Relaxed structures: MnGa2Se4

In MnGa2Se4, one Mn atom in 5 was replaced by Al, Cr or Ag. All runs used one cell of 35 atoms, in which the atoms and the lattice relaxed.

MnGa2Se4 (I-4), spin-polarized, relaxed in r2SCAN:
{"group": "I-4", "cell": {"a": 5.701, "c": 10.85}, "sites": [["Ga", "2b", 0, 0, 0.5], ["Ga", "2d", 0, 0.5, 0.75], ["Mn", "2a", 0, 0, 0], ["Se", "8g", 0.2346, 0.7533, 0.3665]]}

MnGa2Se4 (I-4), spin-polarized, relaxed in r2SCAN+rVV10:
{"group": "I-4", "cell": {"a": 5.651, "c": 10.796}, "sites": [["Ga", "2b", 0, 0, 0.5], ["Ga", "2d", 0, 0.5, 0.75], ["Mn", "2a", 0, 0, 0], ["Se", "8g", 0.2318, 0.7499, 0.3653]]}

Al substituting for Mn in MnGa2Se4 (I-4), 1 in 5, spin-polarized, relaxed in r2SCAN:
{"group": "I-4", "cell": {"a": 12.682, "c": 10.904}, "sites": [["Al", "2a", 0, 0, 0], ["Ga", "2b", 0, 0, 0.5], ["Ga", "2c", 0, 0.5, 0.25], ["Ga", "8g", 0.0956, 0.7989, 0.7483], ["Ga", "8g", 0.1017, 0.3005, 0.9945], ["Mn", "8g", 0.0979, 0.3004, 0.4984], ["Se", "8g", 0.0446, 0.6466, 0.8664], ["Se", "8g", 0.0477, 0.1493, 0.1273], ["Se", "8g", 0.0553, 0.1439, 0.6328], ["Se", "8g", 0.059, 0.6521, 0.3658], ["Se", "8g", 0.2476, 0.2479, 0.8632]]}

Al substituting for Mn in MnGa2Se4 (I-4), 1 in 5, spin-polarized, relaxed in PBEsol:
{"group": "I-4", "cell": {"a": 12.439, "c": 10.845}, "sites": [["Al", "2a", 0, 0, 0], ["Ga", "2b", 0, 0, 0.5], ["Ga", "2c", 0, 0.5, 0.25], ["Ga", "8g", 0.0959, 0.798, 0.748], ["Ga", "8g", 0.1018, 0.3009, 0.9946], ["Mn", "8g", 0.098, 0.3002, 0.4984], ["Se", "8g", 0.0431, 0.1518, 0.1308], ["Se", "8g", 0.0452, 0.6409, 0.8656], ["Se", "8g", 0.0583, 0.6572, 0.3648], ["Se", "8g", 0.0603, 0.1448, 0.6339], ["Se", "8g", 0.2425, 0.7522, 0.1377]]}

Al substituting for Mn in MnGa2Se4 (I-4), 1 in 5, spin-polarized, relaxed in r2SCAN+rVV10:
{"group": "I-4", "cell": {"a": 12.572, "c": 10.841}, "sites": [["Al", "2a", 0, 0, 0], ["Ga", "2b", 0, 0, 0.5], ["Ga", "2c", 0, 0.5, 0.25], ["Ga", "8g", 0.0956, 0.7986, 0.7482], ["Ga", "8g", 0.1018, 0.3005, 0.9947], ["Mn", "8g", 0.0978, 0.3004, 0.4985], ["Se", "8g", 0.044, 0.6446, 0.8655], ["Se", "8g", 0.0459, 0.1502, 0.1286], ["Se", "8g", 0.0573, 0.1435, 0.634], ["Se", "8g", 0.0595, 0.6541, 0.3645], ["Se", "8g", 0.246, 0.7529, 0.1378]]}

Cr substituting for Mn in MnGa2Se4 (I-4), 1 in 5, spin-polarized, relaxed in r2SCAN:
{"group": "I-4", "cell": {"a": 12.859, "c": 10.69}, "sites": [["Cr", "2a", 0, 0, 0], ["Ga", "2b", 0, 0, 0.5], ["Ga", "2c", 0, 0.5, 0.25], ["Ga", "8g", 0.0994, 0.8017, 0.7543], ["Ga", "8g", 0.1024, 0.3049, 0.9971], ["Mn", "8g", 0.101, 0.2984, 0.5023], ["Se", "8g", 0.0434, 0.6476, 0.8656], ["Se", "8g", 0.0508, 0.1588, 0.1237], ["Se", "8g", 0.0513, 0.1417, 0.6363], ["Se", "8g", 0.0539, 0.6526, 0.3659], ["Se", "8g", 0.2449, 0.251, 0.8646]]}

Cr substituting for Mn in MnGa2Se4 (I-4), 1 in 5, spin-polarized, relaxed in PBEsol:
{"group": "I-4", "cell": {"a": 12.605, "c": 10.653}, "sites": [["Cr", "2a", 0, 0, 0], ["Ga", "2b", 0, 0, 0.5], ["Ga", "2c", 0, 0.5, 0.25], ["Ga", "8g", 0.0995, 0.8019, 0.7547], ["Ga", "8g", 0.1029, 0.3058, 0.997], ["Mn", "8g", 0.1011, 0.2982, 0.5024], ["Se", "8g", 0.0444, 0.6425, 0.8643], ["Se", "8g", 0.0455, 0.1585, 0.1244], ["Se", "8g", 0.0526, 0.6581, 0.3641], ["Se", "8g", 0.0563, 0.1424, 0.6378], ["Se", "8g", 0.2458, 0.246, 0.8633]]}

Cr substituting for Mn in MnGa2Se4 (I-4), 1 in 5, spin-polarized, relaxed in r2SCAN+rVV10:
{"group": "I-4", "cell": {"a": 12.753, "c": 10.626}, "sites": [["Cr", "2a", 0, 0, 0], ["Ga", "2b", 0, 0, 0.5], ["Ga", "2c", 0, 0.5, 0.25], ["Ga", "8g", 0.0994, 0.802, 0.7547], ["Ga", "8g", 0.1027, 0.3055, 0.9969], ["Mn", "8g", 0.1011, 0.2982, 0.5026], ["Se", "8g", 0.0431, 0.6458, 0.8643], ["Se", "8g", 0.0488, 0.1596, 0.1244], ["Se", "8g", 0.0532, 0.141, 0.6378], ["Se", "8g", 0.054, 0.6547, 0.3646], ["Se", "8g", 0.2447, 0.2493, 0.8633]]}

Cr substituting for Mn in MnGa2Se4 (I-4), 1 in 5, spin-polarized, relaxed in HSE06:
{"group": "I-4", "cell": {"a": 12.957, "c": 10.702}, "sites": [["Cr", "2a", 0, 0, 0], ["Ga", "2b", 0, 0, 0.5], ["Ga", "2c", 0, 0.5, 0.25], ["Ga", "8g", 0.0995, 0.8016, 0.754], ["Ga", "8g", 0.1022, 0.3044, 0.9969], ["Mn", "8g", 0.1008, 0.2987, 0.5021], ["Se", "8g", 0.0427, 0.6491, 0.8651], ["Se", "8g", 0.0498, 0.1412, 0.6362], ["Se", "8g", 0.0523, 0.1591, 0.1241], ["Se", "8g", 0.055, 0.6509, 0.3661], ["Se", "8g", 0.2443, 0.2521, 0.8644]]}

Ag substituting for Mn in MnGa2Se4 (I-4), 1 in 5, spin-polarized, relaxed in r2SCAN:
{"group": "I-4", "cell": {"a": 12.8, "c": 10.774}, "sites": [["Ag", "2a", 0, 0, 0], ["Ga", "2b", 0, 0, 0.5], ["Ga", "2c", 0, 0.5, 0.25], ["Ga", "8g", 0.1002, 0.3015, 0.0017], ["Ga", "8g", 0.1019, 0.8018, 0.7521], ["Mn", "8g", 0.1019, 0.2989, 0.5022], ["Se", "8g", 0.0438, 0.6491, 0.8665], ["Se", "8g", 0.0473, 0.1624, 0.1361], ["Se", "8g", 0.0505, 0.1428, 0.6347], ["Se", "8g", 0.0529, 0.6524, 0.3675], ["Se", "8g", 0.2425, 0.2486, 0.8678]]}

Ag substituting for Mn in MnGa2Se4 (I-4), 1 in 5, spin-polarized, relaxed in PBEsol:
{"group": "I-4", "cell": {"a": 12.439, "c": 10.863}, "sites": [["Ag", "2a", 0, 0, 0], ["Ga", "2b", 0, 0, 0.5], ["Ga", "2c", 0, 0.5, 0.25], ["Ga", "8g", 0.0978, 0.2983, 0.0038], ["Ga", "8g", 0.1041, 0.8021, 0.7507], ["Mn", "8g", 0.1017, 0.2998, 0.5012], ["Se", "8g", 0.0391, 0.1613, 0.1429], ["Se", "8g", 0.0452, 0.6442, 0.865], ["Se", "8g", 0.053, 0.6574, 0.3674], ["Se", "8g", 0.0555, 0.145, 0.6347], ["Se", "8g", 0.2409, 0.7579, 0.1316]]}

Ag substituting for Mn in MnGa2Se4 (I-4), 1 in 5, spin-polarized, relaxed in r2SCAN+rVV10:
{"group": "I-4", "cell": {"a": 12.66, "c": 10.75}, "sites": [["Ag", "2a", 0, 0, 0], ["Ga", "2b", 0, 0, 0.5], ["Ga", "2c", 0, 0.5, 0.25], ["Ga", "8g", 0.0997, 0.3009, 0.0018], ["Ga", "8g", 0.1021, 0.8021, 0.7518], ["Mn", "8g", 0.1018, 0.299, 0.5021], ["Se", "8g", 0.0434, 0.6473, 0.865], ["Se", "8g", 0.0447, 0.1626, 0.138], ["Se", "8g", 0.0525, 0.1424, 0.6358], ["Se", "8g", 0.0537, 0.6544, 0.3664], ["Se", "8g", 0.242, 0.2462, 0.8669]]}
